Relaxed structures: Cs2CO3

In Cs2CO3, one O atom in 12 (site 1 of 3) was replaced by H, N or P. All runs used one cell of 24 atoms, in which the atoms and the lattice relaxed.

Cs2CO3 (P21/c), relaxed in PBEsol:
{"group": "P2_1/c", "cell": {"a": 6.113, "b": 10.319, "c": 8.001, "beta": 96.07}, "sites": [["C", "4e", 0.2499, 0.582, 0.7331], ["Cs", "4e", 0.2412, 0.2161, 0.4811], ["Cs", "4e", 0.2578, 0.5832, 0.3272], ["O", "4e", 0.0821, 0.6328, 0.7946], ["O", "4e", 0.2434, 0.0383, 0.184], ["O", "4e", 0.4245, 0.6507, 0.7169]]}

N substituting for O (site 1 of 3) in Cs2CO3 (P21/c), 1 in 12, spin-polarized, relaxed in PBEsol:
24
Lattice="-6.1212 0.0074 -0.0154 0.951 -0.0166 -7.9986 0.0129 -10.2531 -0.0199" pbc="T T T"
Cs -0.539 -7.332 -7.904
Cs -0.782 -0.899 -6.661
O -3.845 -0.413 -6.664
O -2.719 -8.719 -6.359
O 0.229 -3.791 -6.381
C -3.734 -9.5 -6.096
C -0.855 -4.31 -5.901
O -1.934 -3.595 -5.781
O -0.867 -5.552 -5.512
Cs -3.929 -5.96 -5.398
N -4.663 -9.132 -5.234
Cs -4.155 -2.111 -4.171
Cs -1.101 -8.072 -3.86
Cs -1.276 -4.251 -2.688
O -4.349 -4.692 -2.637
O -0.275 -1.35 -2.395
O -3.249 -6.609 -2.252
C -4.333 -5.899 -2.151
C -1.338 -0.841 -1.862
O -2.41 -1.56 -1.708
O -5.394 -6.387 -1.592
O -1.324 -9.86 -1.469
Cs -4.393 -9.367 -1.521
Cs -4.655 -2.948 -0.21

P substituting for O (site 1 of 3) in Cs2CO3 (P21/c), 1 in 12, spin-polarized, relaxed in PBEsol:
24
Lattice="-6.1914 0.0846 -0.0275 0.9481 -0.0013 -8.1941 0.1437 -10.4303 0.0124" pbc="T T T"
Cs -0.459 -7.358 -8.074
Cs -0.672 -1.004 -7.019
O -3.709 -0.498 -6.847
O -2.46 -8.976 -6.649
O 0.25 -3.863 -6.556
C -3.433 -9.751 -6.335
C -0.84 -4.335 -6.034
O -1.884 -3.573 -5.891
O -0.887 -5.571 -5.632
Cs -3.973 -5.783 -5.526
P -4.652 -9.164 -5.148
Cs -4.186 -2.111 -4.208
Cs -1.376 -8.07 -3.861
O -4.382 -4.709 -2.754
Cs -1.259 -4.275 -2.765
O -3.263 -6.564 -2.164
C -4.366 -5.879 -2.172
O -0.212 -1.472 -2.108
O -2.449 -1.536 -1.878
C -1.337 -0.862 -1.898
O -1.212 -10.016 -1.64
O -5.438 -6.337 -1.616
Cs -4.365 -9.449 -1.479
Cs -4.632 -3.012 -0.255
